TaWRhAl (F-43m)

TaWRhAl was modelled from TaWRuAl (F-43m; itself made from TaRu2Al by substitution) by replacing Ru by Rh.

Method
The geometry is from PBEsol (420 eV cutoff) under symmetry constraints. Values from the machine-learned potential PET-OMat-S follow a separate relaxation.

Computing times, on virtual CPUs of a shared Intel Xeon (Granite Rapids) server
Method | k-points | One run
PBEsol | 10×10×10 | 23 s on 1 CPU
r2SCAN | 10×10×10 | 15 s on 1 CPU
PET-OMat-S | n/a | under 1 s on 1 CPU
One run is the wall time to compute the 4-atom cell from scratch, at fixed geometry with those k-points, plus any analysis of its bands, orbitals and charges, which differs between methods.

The plasma energy is the unscreened one, from the bands' slopes on the Fermi surface, which was sampled on a fine grid of its own, and not on the k-mesh. It is not the plasmon's energy, which is shifted by transitions between bands. Among metals that have been measured, Drude fits to optical data mostly come within 10% of such values for simple and noble metals. They are up to about 40% lower for transition metals and their compounds, and lower still for strongly correlated ones. Spin-orbit coupling can matter with Ta and W: in tests on metals with 5d elements, it lowered the plasma energy by 5% typically and 17% at most. The resistivity is only the part that phonons cause in a perfect, ordered crystal, by the Boltzmann equation with harmonic phonons and no thermal expansion. In tests, half of 39 compounds measured 1.2 to 2 times PBEsol's, in part from their defects. A third measured more, carbides often several times as much, and a few somewhat less. Spin-orbit coupling is left out, and can matter with Ta or W: in tests with Ta, W, Re, Ir and Pt, leaving it out put the resistivity 4 to 36% low. With a mean free path under about 3 nm a real metal's resistivity begins to saturate. That is left out, and may be why PBEsol puts titanium's and vanadium's about 25% high.

Properties
Property | PBEsol | PET-OMat-S
Formation energy (eV/atom) | −0.217 | −0.235
Volume per atom (Å³) | 15.23 | 15.72
Resistivity from phonons at 300 K (mean over directions), in μΩ cm | 52.6 | n/a
Drude plasma energy (mean over directions), in eV | 3.81 | n/a

It has no band gap in PBEsol, and the states at the Fermi level are mainly W d and Rh d.

Stability
At 0 K, PBEsol finds no imaginary vibration in a supercell of 108 atoms.

Structure
The crystal is cubic (F-43m). Its primitive cell in extended XYZ format, in Å:
4
Lattice="0 3.1233 3.1233 3.1233 0 3.1233 3.1233 3.1233 0" pbc="T T T"
Al 3.123 3.123 3.123
Rh 1.562 1.562 1.562
Ta 0 0 0
W 4.685 4.685 4.685